Relaxed structures: Cd4SnGeO8

One point defect at a time was put into Cd4SnGeO8: O vacancy (next to 3 Cd and 1 Sn); O vacancy (next to 1 Ge). The perfect cell has 28 atoms. Its lattice was held, and the atoms relaxed.

A neutral O vacancy (next to 3 Cd and 1 Sn) in Cd4SnGeO8 (C2/m), 28-atom cell, relaxed in HSE06:
27
Lattice="0 -6.3599 0 -5.6137 3.18 -0.1921 1.6866 -3.18 -10.3808" pbc="T T T"
Cd -1.139 -4.775 -10.466
Cd -1.139 -1.585 -10.466
Sn 1.67 -6.36 -10.368
O -2.269 -3.18 -9.46
O 0.72 -7.701 -9.007
O 0.72 -5.019 -9.007
O -1.685 -6.36 -8.905
Cd -3.788 0 -8.133
Ge -0.137 -6.36 -7.867
Cd -2.081 -3.18 -7.337
O -4.256 -3.18 -6.913
O -1.018 -5.018 -6.63
O -1.018 -1.342 -6.63
Cd -4.712 -1.513 -5.494
Cd -4.712 1.513 -5.494
Sn -1.942 -6.36 -5.279
O -0.229 -6.36 -4.237
O -2.921 -5.021 -3.967
O -2.921 -1.339 -3.967
O 0.348 -3.18 -3.709
Cd -1.817 -3.18 -3.256
Ge -3.809 0 -2.728
Cd -0.137 -6.36 -2.092
O -2.306 0 -1.641
O -4.678 -1.329 -1.549
O -4.678 1.329 -1.549
O -1.684 -3.18 -1.115

A neutral O vacancy (next to 3 Cd and 1 Sn) in Cd4SnGeO8 (C2/m), 28-atom cell, relaxed in PBEsol:
27
Lattice="0 -6.3228 0 -5.6243 3.1614 -0.1885 1.6975 -3.1614 -10.4107" pbc="T T T"
Cd -1.135 -4.75 -10.493
Cd -1.135 -1.573 -10.493
Sn 1.683 -6.323 -10.398
O -2.258 -3.161 -9.477
O 0.726 -7.677 -9.027
O 0.726 -4.969 -9.027
O -1.698 -6.323 -8.926
Cd -3.8 0 -8.161
Ge -0.13 -6.323 -7.884
Cd -2.077 -3.161 -7.357
O -4.238 -3.161 -6.916
O -0.991 -4.968 -6.651
O -0.991 -1.354 -6.651
Cd -4.718 -1.504 -5.503
Cd -4.718 1.504 -5.503
Sn -1.957 -6.323 -5.305
O -0.23 -6.323 -4.254
O -2.939 -4.973 -3.97
O -2.939 -1.35 -3.97
O 0.338 -3.161 -3.734
Cd -1.816 -3.161 -3.265
Ge -3.811 0 -2.733
Cd -0.143 -6.323 -2.109
O -4.681 -1.339 -1.551
O -2.297 0 -1.633
O -4.681 1.339 -1.551
O -1.692 -3.161 -1.123

A neutral O vacancy (next to 3 Cd and 1 Sn) in Cd4SnGeO8 (C2/m), 28-atom cell, relaxed in r2SCAN:
27
Lattice="0 -6.3325 0 -5.6367 3.1662 -0.2062 1.6679 -3.1662 -10.3951" pbc="T T T"
Cd -1.168 -4.756 -10.488
Cd -1.168 -1.577 -10.488
Sn 1.654 -6.332 -10.382
O -2.308 -3.166 -9.478
O 0.696 -7.681 -9.022
O 0.696 -4.984 -9.022
O -1.715 -6.332 -8.913
Cd -3.833 0 -8.16
Ge -0.155 -6.332 -7.879
Cd -2.103 -3.166 -7.354
O -4.284 -3.166 -6.942
O -1.019 -4.986 -6.645
O -1.019 -1.347 -6.645
Cd -4.747 -1.506 -5.512
Cd -4.747 1.506 -5.512
Sn -1.975 -6.332 -5.303
O -0.258 -6.332 -4.249
O -2.957 -4.988 -3.98
O -2.957 -1.345 -3.98
O 0.338 -3.166 -3.708
Cd -1.833 -3.166 -3.269
Ge -3.829 0 -2.742
Cd -0.143 -6.332 -2.098
O -2.317 0 -1.657
O -4.69 -1.333 -1.561
O -4.69 1.333 -1.561
O -1.68 -3.166 -1.125

A neutral O vacancy (next to 1 Ge) in Cd4SnGeO8 (C2/m), 28-atom cell, relaxed in HSE06:
27
Lattice="0 -6.3599 0 -5.6137 3.18 -0.1921 1.6866 -3.18 -10.3808" pbc="T T T"
Cd -1.382 -4.905 -10.4
Cd -1.382 -1.455 -10.4
O -2.38 -3.18 -9.456
O 0.587 -7.643 -9.002
O 0.587 -5.077 -9.002
Cd -3.451 0 -8.722
Ge 0.162 -6.36 -7.711
Cd -1.875 -3.18 -7.376
O -4.024 -3.18 -6.821
O -0.897 -5.078 -6.694
O -0.897 -1.282 -6.694
O -3.545 0 -6.493
Cd -4.69 -4.782 -5.358
Cd -4.69 -1.578 -5.358
Sn -1.926 -6.36 -5.3
O -0.267 -6.36 -4.177
O -2.881 -5.034 -3.945
O -2.881 -1.326 -3.945
O 0.341 -3.18 -3.705
Cd -1.824 -3.18 -3.252
Ge -3.827 0 -2.708
Cd -0.285 -6.36 -2.001
O -4.776 -1.32 -1.582
O -4.776 1.32 -1.582
O -2.422 0 -1.52
O -1.789 -3.18 -1.119
Sn -0.116 -3.18 -0.035

A neutral O vacancy (next to 1 Ge) in Cd4SnGeO8 (C2/m), 28-atom cell, relaxed in PBEsol:
27
Lattice="0 -6.3228 0 -5.6243 3.1614 -0.1885 1.6975 -3.1614 -10.4107" pbc="T T T"
Cd -1.367 -4.873 -10.421
Cd -1.367 -1.449 -10.421
O -2.364 -3.161 -9.469
O 0.605 -7.626 -9.037
O 0.605 -5.02 -9.037
Cd -3.462 0 -8.758
Ge 0.164 -6.323 -7.741
Cd -1.889 -3.161 -7.383
O -4.026 -3.161 -6.833
O -0.891 -5.03 -6.712
O -0.891 -1.292 -6.712
O -3.554 0 -6.532
Cd -4.703 -4.759 -5.374
Cd -4.703 -1.564 -5.374
Sn -1.928 -6.323 -5.319
O -0.261 -6.323 -4.182
O -2.895 -4.993 -3.95
O -2.895 -1.33 -3.95
O 0.33 -3.161 -3.712
Cd -1.824 -3.161 -3.262
Ge -3.821 0 -2.714
Cd -0.292 -6.323 -2.013
O -4.771 -1.335 -1.573
O -4.771 1.335 -1.573
O -2.413 0 -1.498
O -1.807 -3.161 -1.125
Sn -0.112 -3.161 -0.04

A neutral O vacancy (next to 1 Ge) in Cd4SnGeO8 (C2/m), 28-atom cell, relaxed in r2SCAN:
27
Lattice="0 -6.3325 0 -5.6367 3.1662 -0.2062 1.6679 -3.1662 -10.3951" pbc="T T T"
Cd -1.41 -4.885 -10.416
Cd -1.41 -1.448 -10.416
O -2.424 -3.166 -9.471
O 0.566 -7.626 -9.02
O 0.566 -5.039 -9.02
Cd -3.493 0 -8.761
Ge 0.147 -6.332 -7.727
Cd -1.899 -3.166 -7.391
O -4.058 -3.166 -6.853
O -0.909 -5.047 -6.704
O -0.909 -1.285 -6.704
O -3.568 0 -6.525
Cd -4.726 -4.763 -5.38
Cd -4.726 -1.569 -5.38
Sn -1.949 -6.332 -5.317
O -0.289 -6.332 -4.181
O -2.913 -5.005 -3.959
O -2.913 -1.327 -3.959
O 0.331 -3.166 -3.698
Cd -1.839 -3.166 -3.268
Ge -3.844 0 -2.721
Cd -0.296 -6.332 -2.003
O -4.786 -1.326 -1.592
O -4.786 1.326 -1.592
O -2.436 0 -1.523
O -1.792 -3.166 -1.129
Sn -0.115 -3.166 -0.039
